Relaxed structures: Pt2Ge

In Pt2Ge, one Ge atom in 9 (site 1 of 2) was replaced by Co or Cu. All runs used one cell of 27 atoms, in which the atoms and the lattice relaxed.

Pt2Ge (P31m), relaxed in vdW-DF3-opt1 (Quantum ESPRESSO):
{"group": "P31m", "cell": {"a": 6.75, "c": 3.507}, "sites": [["Ge", "1a", 0, 0, 0.0004], ["Ge", "2b", "1/3", "2/3", 0.4994], ["Pt", "3c", 0, 0.2829, 0.5004], ["Pt", "3c", 0, 0.6208, 0.9999]]}

Co substituting for Ge (site 1 of 2) in Pt2Ge (P31m), 1 in 9, spin-polarized, relaxed in PBEsol (VASP) (doubtful: the result may have an error that comes from the set-up or the analysis):
{"group": "R3m", "cell": {"a": 11.779, "c": 10.179}, "sites": [["Co", "3a", 0, 0, 0.0372], ["Ge", "3a", 0, 0, 0.2947], ["Ge", "3a", 0, 0, 0.6657], ["Ge", "18c", 0.014, 0.3396, 0.5074], ["Pt", "9b", 0.0858, 0.1716, 0.8543], ["Pt", "9b", 0.0909, 0.1818, 0.4879], ["Pt", "9b", 0.1093, 0.2186, 0.15], ["Pt", "9b", 0.2014, 0.4028, 0.6802], ["Pt", "9b", 0.2103, 0.4206, 0.3342], ["Pt", "9b", 0.213, 0.4259, 0.9794]]}

Cu substituting for Ge (site 1 of 2) in Pt2Ge (P31m), 1 in 9, relaxed in r2SCAN (VASP):
{"group": "R3m", "cell": {"a": 11.703, "c": 10.532}, "sites": [["Cu", "3a", 0, 0, 0.0293], ["Ge", "3a", 0, 0, 0.2928], ["Ge", "3a", 0, 0, 0.6655], ["Ge", "18c", 0.0137, 0.3393, 0.5137], ["Pt", "9b", 0.0868, 0.1735, 0.847], ["Pt", "9b", 0.0901, 0.1802, 0.4873], ["Pt", "9b", 0.109, 0.2181, 0.1504], ["Pt", "9b", 0.2006, 0.4012, 0.6788], ["Pt", "9b", 0.2096, 0.4192, 0.3338], ["Pt", "9b", 0.2124, 0.4248, 0.9795]]}

Cu substituting for Ge (site 1 of 2) in Pt2Ge (P31m), 1 in 9, relaxed in PBEsol (VASP) (doubtful: the result may have an error that comes from the set-up or the analysis):
{"group": "R3m", "cell": {"a": 11.77, "c": 10.203}, "sites": [["Cu", "3a", 0, 0, 0.0339], ["Ge", "3a", 0, 0, 0.2918], ["Ge", "3a", 0, 0, 0.6674], ["Ge", "18c", 0.0142, 0.3392, 0.5099], ["Pt", "9b", 0.0868, 0.1736, 0.8515], ["Pt", "9b", 0.0902, 0.1803, 0.4876], ["Pt", "9b", 0.1101, 0.2201, 0.1496], ["Pt", "9b", 0.2, 0.3999, 0.6812], ["Pt", "9b", 0.21, 0.4201, 0.3341], ["Pt", "9b", 0.2133, 0.4265, 0.9785]]}

Cu substituting for Ge (site 1 of 2) in Pt2Ge (P31m), 1 in 9, relaxed in vdW-DF3-opt1 (Quantum ESPRESSO) (doubtful: the result may have an error that comes from the set-up or the analysis):
{"group": "R3m", "cell": {"a": 11.777, "c": 10.312}, "sites": [["Cu", "3a", 0, 0, 0.0321], ["Ge", "3a", 0, 0, 0.2888], ["Ge", "3a", 0, 0, 0.6653], ["Ge", "18c", 0.0142, 0.3392, 0.5151], ["Pt", "9b", 0.0867, 0.1735, 0.8494], ["Pt", "9b", 0.0905, 0.1809, 0.4857], ["Pt", "9b", 0.1106, 0.2212, 0.1473], ["Pt", "9b", 0.2001, 0.4001, 0.6811], ["Pt", "9b", 0.2101, 0.4202, 0.3334], ["Pt", "9b", 0.2137, 0.4275, 0.9775]]}
